Relaxed structures from a DFT study of Ag on Hf's site in HfO2 (P21/c)

They can include metastable forms and reference structures, such as a clean host or a free molecule. Learned potentials proposed many of the starting structures, and made any amorphous part.

A periodic cell (AgHf23O48, charge -1), relaxed in DD-RSH-CAM:
72
Lattice="5.9776 -5.1817 -5.2301 5.9776 5.1817 -5.2301 3.3847 0 10.4407" pbc="T T T"
O 8.446 0.826 -7.035
Hf 10.264 -0.181 -6.809
Hf 7.354 -2.74 -6.337
Hf 7.313 2.337 -6.328
O 9.043 -1.693 -6.024
O 10.85 1.257 -5.291
O 6.212 -1.278 -5.12
O 11.36 -1.236 -5.091
O 6.18 3.818 -5.136
O 8.043 -3.304 -4.377
O 8.04 1.737 -4.419
Hf 9.777 2.794 -4.164
Hf 4.672 -2.413 -4.083
Hf 9.817 -2.333 -4.137
Hf 6.88 0.195 -3.708
Hf 11.984 0.241 -3.697
O 8.631 -0.832 -3.419
O 5.304 1.258 -2.748
O 10.428 1.347 -2.714
O 5.139 -3.745 -2.609
O 5.821 -1.315 -2.514
O 10.909 -1.318 -2.485
O 5.645 3.704 -2.436
O 2.509 0.872 -1.786
O 7.612 0.87 -1.821
O 12.733 0.866 -1.8
O 7.608 -4.298 -1.643
Hf 14.424 -0.246 -1.567
Hf 4.233 -0.228 -1.532
Hf 9.323 -0.207 -1.523
Hf 6.432 -2.836 -1.118
Hf 6.428 2.369 -1.097
O 3.035 -1.735 -0.812
O 8.157 -1.703 -0.799
O 8.169 3.426 -0.835
O 4.867 1.267 -0.117
O 9.985 1.263 -0.119
O 10.461 -1.254 0.113
O 5.337 -1.241 0.101
O 7.169 1.727 0.819
O 12.287 1.726 0.787
O 7.145 -3.402 0.859
Ag 1.198 0.165 0.858
Hf 8.879 -2.375 1.074
Hf 8.894 2.795 1.061
Hf 5.988 0.209 1.53
Hf 11.121 0.218 1.514
O 2.675 -0.77 1.723
O 7.719 -0.854 1.811
O 12.812 -0.87 1.778
O 7.733 4.324 1.792
O 9.569 -3.843 2.48
O 9.541 1.334 2.482
O 4.454 1.365 2.502
O 4.889 -1.33 2.706
O 10.019 -1.327 2.716
O 10.028 3.838 2.716
O 6.732 0.853 3.428
Hf 3.262 -0.159 3.681
Hf 8.449 -0.222 3.699
Hf 5.567 -2.782 4.14
Hf 5.57 2.373 4.153
O 7.305 -1.749 4.414
O 7.29 3.448 4.421
O 9.183 -3.963 5.077
O 9.134 1.229 5.097
O 4.017 1.261 5.117
O 4.479 -1.252 5.34
O 6.314 1.709 6.038
Hf 8.032 2.798 6.355
Hf 5.137 0.203 6.753
O 6.86 -0.895 7.041

A periodic cell (AgHf23O48, charge -2, net moment 1 μB), relaxed in DD-RSH-CAM:
72
Lattice="5.9776 -5.1817 -5.2301 5.9776 5.1817 -5.2301 3.3847 0 10.4407" pbc="T T T"
O 8.446 0.835 -7.036
Hf 10.257 -0.185 -6.81
Hf 7.341 -2.775 -6.298
Hf 7.299 2.363 -6.322
O 9.051 -1.686 -6.06
O 10.862 1.244 -5.299
O 6.125 3.79 -5.227
O 6.213 -1.255 -5.116
O 11.36 -1.24 -5.105
O 8.052 -3.254 -4.418
O 8.034 1.745 -4.426
Hf 9.776 -2.337 -4.159
Hf 9.782 2.797 -4.148
Hf 6.873 0.207 -3.713
Hf 11.984 0.231 -3.697
O 8.634 -0.797 -3.427
O 5.301 1.273 -2.753
O 10.421 1.351 -2.713
O 5.152 -3.742 -2.609
O 5.828 -1.318 -2.515
O 10.894 -1.313 -2.49
O 5.657 3.717 -2.456
O 2.512 0.865 -1.8
O 7.608 0.878 -1.817
O 12.719 0.869 -1.811
O 7.635 -4.293 -1.635
Hf 4.232 -0.231 -1.544
Hf 9.319 -0.201 -1.527
Hf 14.437 -0.223 -1.542
Hf 6.442 -2.842 -1.115
Hf 6.421 2.379 -1.1
O 3.041 -1.73 -0.808
O 8.16 -1.701 -0.803
O 8.158 3.431 -0.811
O 4.872 1.259 -0.126
O 9.982 1.267 -0.119
O 5.343 -1.246 0.098
O 10.454 -1.248 0.115
O 7.169 1.726 0.814
O 12.277 1.735 0.796
O 7.149 -3.403 0.862
Hf 8.889 -2.378 1.077
Ag 1.104 0.136 1.11
Hf 8.889 2.804 1.066
Hf 5.994 0.207 1.533
Hf 11.124 0.219 1.522
O 2.744 -0.865 1.82
O 12.819 -0.858 1.764
O 7.734 -0.847 1.799
O 7.729 4.326 1.798
O 9.577 -3.858 2.467
O 9.542 1.342 2.483
O 4.456 1.361 2.49
O 4.98 -1.334 2.727
O 10.016 -1.335 2.719
O 10.039 3.848 2.69
O 6.747 0.874 3.414
Hf 3.285 -0.188 3.682
Hf 8.456 -0.225 3.698
Hf 5.584 -2.784 4.14
Hf 5.565 2.378 4.137
O 7.29 -1.715 4.419
O 7.232 3.483 4.41
O 9.076 -3.884 5.026
O 9.126 1.218 5.094
O 4.025 1.268 5.116
O 4.472 -1.248 5.33
O 6.324 1.709 6.019
Hf 8.074 -2.432 6.327
Hf 8.035 2.814 6.312
Hf 5.152 0.205 6.742
O 6.868 -0.895 7.033

A periodic cell (AgHf23O48, charge -3), relaxed in DD-RSH-CAM:
72
Lattice="5.9776 -5.1817 -5.2301 5.9776 5.1817 -5.2301 3.3847 0 10.4407" pbc="T T T"
O 8.43 0.822 -7.031
Hf 10.234 -0.194 -6.793
Hf 7.333 -2.824 -6.282
Hf 7.294 2.39 -6.321
O 9.039 -1.68 -6.068
O 10.882 1.214 -5.293
O 6.106 3.776 -5.301
O 11.352 -1.26 -5.093
O 6.221 -1.243 -5.116
O 8.065 -3.283 -4.472
O 8.039 1.73 -4.439
Hf 9.737 -2.364 -4.175
Hf 9.78 2.798 -4.144
Hf 6.873 0.209 -3.719
Hf 11.98 0.216 -3.694
O 8.625 -0.814 -3.419
O 5.308 1.262 -2.765
O 10.412 1.344 -2.712
O 5.108 -3.718 -2.574
O 5.843 -1.321 -2.514
O 10.886 -1.315 -2.483
O 5.615 3.682 -2.427
O 2.525 0.858 -1.834
O 7.615 0.879 -1.818
O 12.706 0.86 -1.816
O 7.661 -4.281 -1.557
Hf 4.231 -0.242 -1.554
Hf 9.323 -0.205 -1.526
Hf 14.459 -0.207 -1.538
Hf 6.436 -2.836 -1.093
Hf 6.416 2.363 -1.091
O 3.06 -1.749 -0.824
O 8.156 -1.694 -0.791
O 8.144 3.43 -0.799
O 4.879 1.241 -0.134
O 9.985 1.265 -0.119
O 5.354 -1.258 0.094
O 10.453 -1.245 0.118
O 7.177 1.715 0.811
O 12.278 1.737 0.798
O 7.142 -3.39 0.891
Hf 8.898 -2.383 1.08
Hf 8.892 2.808 1.064
Ag 0.878 0.136 1.472
Hf 5.998 0.197 1.535
Hf 11.127 0.219 1.525
O 7.751 -0.84 1.796
O 12.824 -0.848 1.756
O 7.727 4.317 1.802
O 2.824 -0.937 1.872
O 9.59 -3.879 2.429
O 4.463 1.349 2.484
O 9.544 1.348 2.481
O 5.074 -1.342 2.738
O 10.015 -1.348 2.718
O 10.058 3.849 2.654
O 6.769 0.897 3.4
Hf 3.299 -0.214 3.665
Hf 8.467 -0.227 3.697
Hf 5.599 -2.791 4.136
Hf 5.571 2.38 4.128
O 7.271 -1.675 4.433
O 7.202 3.517 4.414
O 8.988 -3.793 4.919
O 9.124 1.216 5.09
O 4.051 1.274 5.108
O 4.466 -1.25 5.311
O 6.348 1.71 6.003
Hf 8.092 -2.443 6.308
Hf 8.05 2.83 6.284
Hf 5.169 0.204 6.719
O 6.884 -0.898 7.02

A periodic cell (AgHf23O48, charge -1, net moment 2 μB), relaxed in DD-RSH-CAM:
72
Lattice="5.9776 -5.1817 -5.2301 5.9776 5.1817 -5.2301 3.3847 0 10.4407" pbc="T T T"
O 8.452 0.857 -7.028
Hf 10.191 -0.211 -6.769
Hf 7.279 -2.835 -6.306
Hf 7.289 2.407 -6.314
O 9.008 -1.726 -6.015
O 10.852 1.244 -5.328
O 6.174 3.912 -5.184
O 11.317 -1.269 -5.108
O 6.21 -1.234 -5.111
O 8.016 -3.445 -4.437
O 8.033 1.744 -4.423
Hf 9.775 2.771 -4.164
Hf 9.733 -2.389 -4.148
Hf 6.865 0.218 -3.71
Hf 11.987 0.2 -3.709
O 8.589 -0.859 -3.418
O 5.239 -3.805 -2.657
O 5.309 1.322 -2.742
O 10.416 1.327 -2.739
O 5.798 -1.315 -2.505
O 10.882 -1.33 -2.501
O 5.742 3.799 -2.476
O 2.506 0.87 -1.831
O 7.615 0.878 -1.822
O 12.717 0.872 -1.845
O 7.671 -4.277 -1.734
Hf 4.208 -0.216 -1.543
Hf 9.323 -0.212 -1.535
Hf 14.464 -0.19 -1.534
Hf 6.405 -2.786 -1.101
Hf 6.436 2.371 -1.089
O 3.056 -1.736 -0.808
O 8.147 -1.715 -0.81
O 8.156 3.468 -0.811
O 4.881 1.248 -0.124
O 9.988 1.259 -0.128
O 5.354 -1.27 0.1
O 10.449 -1.255 0.111
O 7.176 -3.466 0.78
O 7.186 1.712 0.789
O 12.29 1.712 0.788
Hf 8.891 -2.382 1.067
Hf 8.896 2.808 1.072
Hf 6.007 0.21 1.517
Hf 11.113 0.216 1.526
Ag 0.986 0.139 1.678
O 2.759 -0.864 1.837
O 7.72 -0.878 1.806
O 12.815 -0.876 1.809
O 7.72 4.3 1.804
O 9.58 -3.864 2.433
O 4.46 1.332 2.489
O 9.547 1.341 2.482
O 4.969 -1.345 2.729
O 10.007 -1.344 2.72
O 10.038 3.85 2.688
O 6.761 0.891 3.387
Hf 3.406 -0.234 3.708
Hf 8.463 -0.218 3.697
Hf 5.595 -2.817 4.137
Hf 5.586 2.387 4.129
O 7.258 -1.678 4.433
O 7.259 3.502 4.42
O 9.005 -3.8 4.951
O 4.034 1.26 5.088
O 9.125 1.263 5.091
O 4.484 -1.257 5.327
O 6.342 1.719 5.998
Hf 8.072 -2.423 6.294
Hf 8.056 2.844 6.285
Hf 5.174 0.214 6.729
O 6.87 -0.889 7.031

A periodic cell (AgHf23O48, charge +1), relaxed in HSE06:
72
Lattice="5.9776 -5.1817 -5.2301 5.9776 5.1817 -5.2301 3.3847 0 10.4407" pbc="T T T"
O 8.499 0.857 -7.025
Hf 10.187 -0.246 -6.738
Hf 7.258 -2.833 -6.304
Hf 7.299 2.354 -6.344
O 9.004 -1.764 -5.983
O 10.821 1.269 -5.354
O 6.072 3.885 -5.221
O 11.32 -1.27 -5.142
O 6.22 -1.248 -5.113
O 8.001 1.764 -4.412
O 7.954 -3.485 -4.318
Hf 9.741 2.78 -4.157
Hf 9.745 -2.407 -4.122
Hf 6.866 0.209 -3.699
Hf 11.972 0.201 -3.744
O 8.597 -0.86 -3.432
O 10.399 1.32 -2.753
O 5.381 -3.869 -2.728
O 5.302 1.361 -2.694
O 10.914 -1.353 -2.524
O 5.772 -1.32 -2.504
O 5.874 3.861 -2.526
O 12.691 0.856 -1.861
O 7.612 0.848 -1.809
O 2.491 0.871 -1.803
Hf 14.45 -0.12 -1.611
Hf 4.193 -0.207 -1.522
Hf 9.345 -0.211 -1.545
O 7.621 -4.351 -1.445
Hf 6.394 -2.718 -1.066
Hf 6.478 2.353 -1.062
O 3.018 -1.717 -0.792
O 8.166 -1.716 -0.82
O 8.212 3.408 -0.825
O 4.873 1.245 -0.089
O 9.996 1.243 -0.118
O 5.346 -1.267 0.11
O 10.5 -1.266 0.094
O 7.179 -3.444 0.791
O 7.189 1.713 0.809
O 12.311 1.688 0.787
Hf 8.917 -2.363 1.065
Hf 8.911 2.796 1.086
Hf 6.009 0.21 1.528
Hf 11.131 0.2 1.519
O 7.725 -0.88 1.798
O 12.84 -0.915 1.85
O 2.675 -0.804 1.837
Ag 0.979 0.181 1.798
O 7.727 4.326 1.751
O 9.574 -3.857 2.427
O 4.437 1.321 2.526
O 9.572 1.317 2.488
O 4.914 -1.356 2.711
O 10.03 -1.353 2.718
O 10.043 3.844 2.692
O 6.759 0.879 3.398
Hf 8.466 -0.226 3.694
Hf 3.447 -0.254 3.762
Hf 5.58 -2.829 4.134
Hf 5.592 2.368 4.123
O 7.256 -1.692 4.42
O 7.38 3.473 4.406
O 9.007 -3.815 4.943
O 9.12 1.245 5.107
O 4.053 1.252 5.1
O 4.516 -1.268 5.335
O 6.335 1.722 6.006
Hf 8.063 -2.405 6.264
Hf 8.019 2.78 6.341
Hf 5.176 0.198 6.743
O 6.876 -0.882 7.031

A periodic cell (AgHf23O48, net moment 1 μB), relaxed in HSE06:
72
Lattice="5.9776 -5.1817 -5.2301 5.9776 5.1817 -5.2301 3.3847 0 10.4407" pbc="T T T"
O 8.469 0.881 -7.025
Hf 10.172 -0.258 -6.742
Hf 7.269 -2.831 -6.326
Hf 7.308 2.395 -6.308
O 8.993 -1.739 -5.981
O 10.843 1.256 -5.369
O 11.315 -1.269 -5.08
O 6.206 -1.206 -5.123
O 6.219 4.045 -5.033
O 7.977 -3.399 -4.411
O 8.035 1.746 -4.401
Hf 9.783 2.763 -4.175
Hf 9.768 -2.39 -4.113
Hf 6.874 0.212 -3.705
Hf 11.995 0.198 -3.711
O 8.609 -0.853 -3.414
O 5.338 -3.934 -2.762
O 5.304 1.272 -2.735
O 10.419 1.321 -2.747
O 5.789 -1.378 -2.52
O 10.907 -1.342 -2.487
O 5.687 3.724 -2.411
O 7.678 -4.281 -1.834
O 2.508 0.863 -1.804
O 7.612 0.851 -1.797
O 12.724 0.881 -1.847
Hf 4.213 -0.227 -1.539
Hf 9.336 -0.221 -1.527
Hf 14.462 -0.168 -1.515
Hf 6.425 -2.796 -1.114
Hf 6.441 2.334 -1.063
O 3.059 -1.741 -0.798
O 8.157 -1.737 -0.822
O 8.149 3.476 -0.811
O 4.866 1.242 -0.103
O 9.983 1.256 -0.123
O 5.377 -1.276 0.097
O 10.463 -1.262 0.113
O 7.201 -3.508 0.741
O 7.19 1.708 0.817
O 12.306 1.694 0.784
Hf 8.901 -2.385 1.068
Hf 8.895 2.809 1.097
Hf 6.007 0.203 1.523
Hf 11.11 0.213 1.524
Ag 0.993 0.096 1.743
O 7.71 -0.9 1.811
O 12.791 -0.902 1.836
O 2.722 -0.827 1.798
O 7.723 4.299 1.819
O 9.577 -3.866 2.427
O 4.453 1.325 2.504
O 9.548 1.336 2.49
O 4.921 -1.347 2.722
O 10.014 -1.338 2.718
O 10.034 3.852 2.747
O 6.759 0.883 3.401
Hf 3.424 -0.239 3.731
Hf 8.467 -0.208 3.702
Hf 5.587 -2.826 4.145
Hf 5.608 2.384 4.143
O 7.243 -1.667 4.437
O 7.325 3.485 4.444
O 9.003 -3.768 4.93
O 4.034 1.25 5.087
O 9.129 1.307 5.099
O 4.49 -1.268 5.35
O 6.338 1.717 6.024
Hf 8.074 -2.416 6.269
Hf 8.051 2.827 6.334
Hf 5.175 0.205 6.746
O 6.859 -0.909 7.043

A periodic cell (AgHf23O48, charge +1), relaxed in DD-RSH-CAM:
72
Lattice="5.9776 -5.1817 -5.2301 5.9776 5.1817 -5.2301 3.3847 0 10.4407" pbc="T T T"
O 8.487 0.874 -7.022
Hf 10.147 -0.256 -6.721
Hf 7.239 -2.836 -6.332
Hf 7.32 2.393 -6.315
O 8.975 -1.77 -5.947
O 10.842 1.257 -5.375
O 11.293 -1.287 -5.114
O 6.2 -1.211 -5.116
O 6.219 4.08 -5.033
O 7.937 -3.577 -4.37
O 8.04 1.735 -4.416
Hf 9.778 2.742 -4.177
Hf 9.747 -2.416 -4.106
Hf 6.87 0.216 -3.696
Hf 11.999 0.186 -3.721
O 8.57 -0.902 -3.405
O 5.365 -3.919 -2.775
O 10.419 1.304 -2.759
O 5.321 1.368 -2.707
O 10.89 -1.354 -2.512
O 5.762 -1.342 -2.507
O 5.864 3.865 -2.481
O 12.716 0.885 -1.871
O 7.644 -4.306 -1.817
O 2.499 0.88 -1.815
O 7.623 0.856 -1.812
Hf 4.196 -0.206 -1.531
Hf 9.34 -0.221 -1.536
Hf 14.452 -0.152 -1.533
Hf 6.413 -2.75 -1.092
Hf 6.479 2.343 -1.048
O 3.057 -1.727 -0.786
O 8.156 -1.737 -0.816
O 8.164 3.479 -0.788
O 4.882 1.236 -0.091
O 9.998 1.251 -0.127
O 5.366 -1.285 0.108
O 10.462 -1.264 0.109
O 7.202 -3.516 0.721
O 7.207 1.692 0.791
O 12.308 1.682 0.778
Hf 8.897 -2.387 1.066
Hf 8.908 2.805 1.105
Hf 6.014 0.203 1.524
Hf 11.122 0.198 1.521
O 7.706 -0.91 1.821
O 2.674 -0.841 1.837
Ag 0.976 0.101 1.78
O 7.716 4.288 1.819
O 12.826 -0.922 1.881
O 9.579 -3.866 2.426
O 4.451 1.31 2.51
O 9.581 1.321 2.486
O 4.879 -1.353 2.717
O 10.012 -1.345 2.719
O 10.023 3.848 2.751
O 6.769 0.898 3.379
Hf 8.464 -0.206 3.694
Hf 3.44 -0.24 3.756
Hf 5.587 -2.83 4.143
Hf 5.612 2.387 4.136
O 7.228 -1.652 4.443
O 7.324 3.498 4.446
O 8.977 -3.746 4.91
O 4.046 1.255 5.087
O 9.138 1.314 5.099
O 4.491 -1.267 5.355
O 6.352 1.718 6.002
Hf 8.052 -2.397 6.253
Hf 8.053 2.832 6.296
Hf 5.184 0.214 6.744
O 6.862 -0.887 7.048

A periodic cell (AgHf23O48, net moment 1 μB), relaxed in DD-RSH-CAM:
72
Lattice="5.9776 -5.1817 -5.2301 5.9776 5.1817 -5.2301 3.3847 0 10.4407" pbc="T T T"
O 8.462 0.893 -7.044
Hf 10.15 -0.259 -6.736
Hf 7.304 2.393 -6.301
O 8.969 -1.713 -5.928
O 10.851 1.26 -5.37
O 11.331 -1.252 -5.061
O 6.203 -1.218 -5.125
O 6.191 4.015 -5.009
O 8.022 -3.291 -4.429
O 8.052 1.722 -4.42
Hf 9.781 2.765 -4.175
Hf 9.855 -2.344 -4.095
Hf 6.886 0.196 -3.713
Hf 12.016 0.218 -3.702
O 8.618 -0.874 -3.39
O 5.336 -3.951 -2.763
O 5.323 1.23 -2.75
O 10.437 1.325 -2.747
O 5.783 -1.389 -2.522
O 10.92 -1.328 -2.473
O 5.578 3.654 -2.357
O 7.687 -4.267 -1.879
O 12.745 0.907 -1.857
O 2.513 0.879 -1.819
O 7.631 0.864 -1.822
Hf 4.212 -0.232 -1.549
Hf 9.338 -0.216 -1.524
Hf 14.46 -0.177 -1.498
Hf 6.421 -2.805 -1.124
Hf 6.444 2.322 -1.075
O 3.048 -1.729 -0.785
O 8.145 -1.724 -0.811
O 8.134 3.492 -0.8
O 4.884 1.243 -0.111
O 9.994 1.264 -0.128
O 5.37 -1.282 0.094
O 10.447 -1.261 0.114
O 7.212 -3.515 0.721
O 7.195 1.696 0.805
O 12.319 1.678 0.766
Hf 8.893 -2.385 1.057
Hf 8.884 2.813 1.096
Hf 6.015 0.198 1.519
Hf 11.109 0.221 1.52
O 7.703 -0.911 1.824
O 2.702 -0.839 1.804
Ag 0.974 0.054 1.768
O 7.721 4.291 1.846
O 12.758 -0.921 1.854
O 9.59 -3.862 2.416
O 4.472 1.333 2.493
O 9.55 1.338 2.482
O 4.914 -1.341 2.725
O 10.001 -1.332 2.714
O 10.023 3.855 2.76
O 6.767 0.895 3.387
Hf 3.411 -0.236 3.718
Hf 8.459 -0.202 3.701
Hf 5.592 -2.815 4.146
Hf 10.644 -2.809 4.06
Hf 5.614 2.383 4.151
O 7.241 -1.655 4.453
O 7.303 3.503 4.472
O 9.039 -3.76 4.915
O 4.043 1.25 5.075
O 9.136 1.298 5.096
O 4.474 -1.27 5.351
O 6.341 1.693 6.008
Hf 8.077 -2.43 6.267
Hf 8.038 2.813 6.352
Hf 5.176 0.196 6.741
O 6.85 -0.928 7.053
